SrPbCu4O4 (I-4m2)

SrPbCu4O4 was built from SrCu2O2 (I41/amd) by replacing 50% of the Sr by Pb in an ordered pattern.

How was it computed?
Our DFT code relaxed the cell in HSE06, with our DFT code's soft PAW datasets, plane waves to 420 eV, Gaussian smearing of 0.02 eV. That geometry also served for the hybrid DD-r2SCANH+SOC (our DFT code). A copy was also relaxed with r2SCAN (our DFT code) and the machine-learned potential MACE-MPA-0.

Computing times, on virtual CPUs of a shared AMD EPYC server
Method | k-points | One run
HSE06 (our DFT code) | 6×6×6 | 59 s on 6 CPUs
r2SCAN (our DFT code) | 6×6×6 | 71 s on 1 CPU
TM (VASP) | 6×6×6 | not given
r2SCAN+rVV10 (our DFT code) | 6×6×6 | 43 s on 1 CPU
DD-r2SCANH+SOC (our DFT code) | 4×4×4 | 5 min on 8 CPUs
MACE-MPA-0 | n/a | under 1 s on 1 CPU
One run is the wall time to compute the 10-atom cell from scratch, at fixed geometry with those k-points, plus any analysis of its bands, orbitals and charges, which differs between methods. One run of DD-r2SCANH+SOC (our DFT code) leaves out the run for its permittivity.

A machine-learned potential finds that this structure, once disturbed, distorts and gains at least 11 meV per atom. DD-r2SCANH is a dielectric-dependent global hybrid on r2SCAN, whose share of exact exchange is 1/ε∞. By the cell's electronic permittivity in r2SCAN, 1/ε∞ is 14.1%.

Where are the atoms?
The crystal is tetragonal, I-4m2 (No. 119), with a = 5.518 Å, c = 9.832 Å. Its sites are O 4e (0, 0, 0.252), 4f (0, 1/2, 0.005); Cu 8i (0, 0.249, 0.128); Pb 2d (1/2, 0, 1/4); Sr 2b (0, 0, 1/2). Sr has 6 O at 2.44 to 2.76 Å; Pb has 6 O at 2.51 to 2.76 Å.

What does the calculation predict?
Property | Method and value
Band gap (eV) | HSE06 gives 2.45, r2SCAN gives 1.58, DD-r2SCANH+SOC gives 2.13
Formation energy (eV/atom) | HSE06 gives −1.035, r2SCAN gives −1.123, MACE-MPA-0 gives −1.122
Volume per atom (Å³) | HSE06 gives 14.97, r2SCAN gives 14.78, MACE-MPA-0 gives 15.36
Harmonic-mean electron mass (m_e) | r2SCAN gives 0.705
Harmonic-mean hole mass (m_e) | r2SCAN gives 0.89

In HSE06 the gap is indirect.

What is known of its stability?
At 0 K, HSE06 finds it unstable, with imaginary vibration at the zone centre (down to 166i cm⁻¹).